Relaxed structures: CaRh6As4

In CaRh6As4, one As atom in 12 (9-fold site) was replaced by Zn, Sn or Bi. All runs used one cell of 33 atoms, in which the atoms and the lattice relaxed.

Zn substituting for As (9-fold site) in CaRh6As4 (P-6m2), 1 in 12, relaxed in r2SCAN:
{"group": "R32", "cell": {"a": 12.515, "c": 11.297}, "sites": [["As", "6c", 0, 0, 0.3307], ["As", "9e", 0, 0.4776, 0.5], ["As", "18f", 0.0004, 0.4786, 0.8328], ["Ca", "9d", 0, 0.6675, 0], ["Rh", "9d", 0, 0.2064, 0], ["Rh", "9e", 0, 0.8674, 0.5], ["Rh", "18f", 0.0004, 0.8655, 0.832], ["Rh", "18f", 0.0018, 0.2019, 0.3334], ["Zn", "3a", 0, 0, 0]]}

Zn substituting for As (9-fold site) in CaRh6As4 (P-6m2), 1 in 12, relaxed in PBEsol:
{"group": "R32", "cell": {"a": 12.423, "c": 11.267}, "sites": [["As", "6c", 0, 0, 0.3312], ["As", "9e", 0, 0.4768, 0.5], ["As", "18f", 0.0006, 0.4778, 0.8328], ["Ca", "9d", 0, 0.6675, 0], ["Rh", "9d", 0, 0.2062, 0], ["Rh", "9e", 0, 0.8676, 0.5], ["Rh", "18f", 0.0004, 0.8659, 0.8318], ["Rh", "18f", 0.0017, 0.2018, 0.3336], ["Zn", "3a", 0, 0, 0]]}

Zn substituting for As (9-fold site) in CaRh6As4 (P-6m2), 1 in 12, relaxed in HSE06:
{"group": "R32", "cell": {"a": 12.471, "c": 11.19}, "sites": [["As", "6c", 0, 0, 0.3304], ["As", "9e", 0, 0.4764, 0.5], ["As", "18f", 0.0001, 0.4771, 0.8328], ["Ca", "9d", 0, 0.6674, 0], ["Rh", "9d", 0, 0.2063, 0], ["Rh", "9e", 0, 0.8676, 0.5], ["Rh", "18f", 0.0002, 0.8647, 0.8312], ["Rh", "18f", 0.0014, 0.2014, 0.3332], ["Zn", "3a", 0, 0, 0]]}

Zn substituting for As (9-fold site) in CaRh6As4 (P-6m2), 1 in 12, relaxed in HSE03:
{"group": "R32", "cell": {"a": 12.481, "c": 11.208}, "sites": [["As", "6c", 0, 0, 0.3305], ["As", "9e", 0, 0.4764, 0.5], ["As", "18f", 0.0002, 0.4772, 0.8328], ["Ca", "9d", 0, 0.6675, 0], ["Rh", "9d", 0, 0.2064, 0], ["Rh", "9e", 0, 0.8675, 0.5], ["Rh", "18f", 0.0002, 0.8647, 0.8311], ["Rh", "18f", 0.0015, 0.2014, 0.3334], ["Zn", "3a", 0, 0, 0]]}

Sn substituting for As (9-fold site) in CaRh6As4 (P-6m2), 1 in 12, relaxed in r2SCAN:
{"group": "R32", "cell": {"a": 12.601, "c": 11.34}, "sites": [["As", "6c", 0, 0, 0.3341], ["As", "9e", 0, 0.4774, 0.5], ["As", "18f", 0.0003, 0.479, 0.1656], ["Ca", "9d", 0, 0.6702, 0], ["Rh", "9d", 0, 0.2087, 0], ["Rh", "9e", 0, 0.8676, 0.5], ["Rh", "18f", 0.0004, 0.8631, 0.825], ["Rh", "18f", 0.0019, 0.2027, 0.3358], ["Sn", "3a", 0, 0, 0]]}

Sn substituting for As (9-fold site) in CaRh6As4 (P-6m2), 1 in 12, relaxed in PBEsol:
{"group": "R32", "cell": {"a": 12.512, "c": 11.303}, "sites": [["As", "6c", 0, 0, 0.3343], ["As", "9e", 0, 0.4766, 0.5], ["As", "18f", 0.0002, 0.4781, 0.1656], ["Ca", "9d", 0, 0.6703, 0], ["Rh", "9d", 0, 0.2087, 0], ["Rh", "9e", 0, 0.8677, 0.5], ["Rh", "18f", 0.0004, 0.8635, 0.8248], ["Rh", "18f", 0.0017, 0.2026, 0.3357], ["Sn", "3a", 0, 0, 0]]}

Sn substituting for As (9-fold site) in CaRh6As4 (P-6m2), 1 in 12, relaxed in HSE06:
{"group": "R32", "cell": {"a": 12.554, "c": 11.228}, "sites": [["As", "6c", 0, 0, 0.1663], ["As", "9d", 0, 0.4763, 0], ["As", "18f", 0.0003, 0.4776, 0.6655], ["Ca", "9e", 0, 0.6703, 0.5], ["Rh", "9d", 0, 0.8678, 0], ["Rh", "9e", 0, 0.2084, 0.5], ["Rh", "18f", 0.0003, 0.8626, 0.3247], ["Rh", "18f", 0.0017, 0.2024, 0.8363], ["Sn", "3b", 0, 0, 0.5]]}

Sn substituting for As (9-fold site) in CaRh6As4 (P-6m2), 1 in 12, relaxed in HSE03:
{"group": "R32", "cell": {"a": 12.563, "c": 11.246}, "sites": [["As", "6c", 0, 0, 0.1662], ["As", "9d", 0, 0.4763, 0], ["As", "18f", 0.0003, 0.4777, 0.6655], ["Ca", "9e", 0, 0.6703, 0.5], ["Rh", "9d", 0, 0.8676, 0], ["Rh", "9e", 0, 0.2084, 0.5], ["Rh", "18f", 0.0003, 0.8626, 0.3247], ["Rh", "18f", 0.0016, 0.2023, 0.8361], ["Sn", "3b", 0, 0, 0.5]]}

Bi substituting for As (9-fold site) in CaRh6As4 (P-6m2), 1 in 12, relaxed in r2SCAN:
{"group": "R32", "cell": {"a": 12.652, "c": 11.355}, "sites": [["As", "6c", 0, 0, 0.1648], ["As", "9d", 0, 0.4773, 0], ["As", "18f", 0.001, 0.4795, 0.6652], ["Bi", "3b", 0, 0, 0.5], ["Ca", "9e", 0, 0.6706, 0.5], ["Rh", "9d", 0, 0.8677, 0], ["Rh", "9e", 0, 0.2105, 0.5], ["Rh", "18f", 0.0004, 0.8611, 0.3216], ["Rh", "18f", 0.0023, 0.2029, 0.8366]]}

Bi substituting for As (9-fold site) in CaRh6As4 (P-6m2), 1 in 12, relaxed in PBEsol:
{"group": "R32", "cell": {"a": 12.559, "c": 11.319}, "sites": [["As", "6c", 0, 0, 0.3354], ["As", "9e", 0, 0.4765, 0.5], ["As", "18f", 0.0008, 0.4786, 0.1652], ["Bi", "3a", 0, 0, 0], ["Ca", "9d", 0, 0.6707, 0], ["Rh", "9d", 0, 0.2103, 0], ["Rh", "9e", 0, 0.8678, 0.5], ["Rh", "18f", 0.0004, 0.8617, 0.8216], ["Rh", "18f", 0.0021, 0.2028, 0.3364]]}

Bi substituting for As (9-fold site) in CaRh6As4 (P-6m2), 1 in 12, relaxed in HSE06:
{"group": "R32", "cell": {"a": 12.592, "c": 11.255}, "sites": [["As", "6c", 0, 0, 0.335], ["As", "9e", 0, 0.4762, 0.5], ["As", "18f", 0.0009, 0.4781, 0.1651], ["Bi", "3a", 0, 0, 0], ["Ca", "9d", 0, 0.6706, 0], ["Rh", "9d", 0, 0.2098, 0], ["Rh", "9e", 0, 0.8677, 0.5], ["Rh", "18f", 0.0003, 0.861, 0.8218], ["Rh", "18f", 0.002, 0.2025, 0.3371]]}

Bi substituting for As (9-fold site) in CaRh6As4 (P-6m2), 1 in 12, relaxed in HSE03:
{"group": "R32", "cell": {"a": 12.604, "c": 11.27}, "sites": [["As", "6c", 0, 0, 0.1649], ["As", "9d", 0, 0.4762, 0], ["As", "18f", 0.0009, 0.4782, 0.6651], ["Bi", "3b", 0, 0, 0.5], ["Ca", "9e", 0, 0.6706, 0.5], ["Rh", "9d", 0, 0.8677, 0], ["Rh", "9e", 0, 0.2099, 0.5], ["Rh", "18f", 0.0003, 0.861, 0.3218], ["Rh", "18f", 0.002, 0.2025, 0.8369]]}
